Relaxed structures: W3MoSi8

One point defect at a time was put into W3MoSi8: Mo-on-W antisite (site 1 of 2); W vacancy (site 2 of 2). The perfect cell has 36 atoms. Its lattice was held, and the atoms relaxed.

A neutral Mo-on-W antisite (site 1 of 2) in W3MoSi8 (Cmmm), 36-atom cell, relaxed in r2SCAN (VASP):
{"group": "Cmm2", "cell": {"a": 7.808, "b": 13.62, "c": 9.085}, "sites": [["Mo", "2a", 0, 0, 0.2496], ["Mo", "2b", 0, 0.5, 0], ["Mo", "4e", 0, 0.1666, 0.0002], ["Si", "4d", 0.1647, 0, 0.0003], ["Si", "4d", 0.1649, 0.5, 0.2496], ["Si", "4d", 0.165, 0.5, 0.7504], ["Si", "4d", 0.165, 0, 0.4997], ["Si", "8f", 0.1648, 0.3333, 0.0001], ["Si", "8f", 0.1648, 0.1666, 0.2496], ["Si", "8f", 0.165, 0.1666, 0.7504], ["Si", "8f", 0.1652, 0.3333, 0.4999], ["W", "2a", 0, 0, 0.7504], ["W", "2b", 0, 0.5, 0.5], ["W", "4e", 0, 0.1666, 0.4998], ["W", "4e", 0, 0.3333, 0.7503], ["W", "4e", 0, 0.3335, 0.2497]]}

A neutral Mo-on-W antisite (site 1 of 2) in W3MoSi8 (Cmmm), 36-atom cell, relaxed in PBE (VASP):
{"group": "Cmm2", "cell": {"a": 7.869, "b": 13.686, "c": 9.129}, "sites": [["Mo", "2a", 0, 0, 0.2496], ["Mo", "2b", 0, 0.5, 0], ["Mo", "4e", 0, 0.1666, 0.0002], ["Si", "4d", 0.1649, 0, 0.0004], ["Si", "4d", 0.1652, 0.5, 0.7506], ["Si", "4d", 0.1652, 0.5, 0.2494], ["Si", "4d", 0.1652, 0, 0.4996], ["Si", "8f", 0.1649, 0.1665, 0.2494], ["Si", "8f", 0.1651, 0.3333, 0.0001], ["Si", "8f", 0.1651, 0.1666, 0.7506], ["Si", "8f", 0.1654, 0.3333, 0.4999], ["W", "2a", 0, 0, 0.7504], ["W", "2b", 0, 0.5, 0.5], ["W", "4e", 0, 0.1666, 0.4998], ["W", "4e", 0, 0.3332, 0.7504], ["W", "4e", 0, 0.3335, 0.2496]]}

A neutral W vacancy (site 2 of 2) in W3MoSi8 (Cmmm), 36-atom cell, relaxed in r2SCAN (VASP):
{"group": "Cmmm", "cell": {"a": 7.808, "b": 13.62, "c": 9.085}, "sites": [["Mo", "2a", 0, 0, 0], ["Mo", "4i", 0, 0.3316, 0], ["Si", "4g", 0.1663, 0.5, 0], ["Si", "4h", 0.1631, 0.5, 0.5], ["Si", "8o", 0.1601, 0, 0.2567], ["Si", "8p", 0.1657, 0.1654, 0], ["Si", "8q", 0.1615, 0.1649, 0.5], ["Si", "16r", 0.1662, 0.3333, 0.25], ["W", "4j", 0, 0.335, 0.5], ["W", "4l", 0, 0.5, 0.2491], ["W", "8n", 0, 0.1664, 0.2509]]}
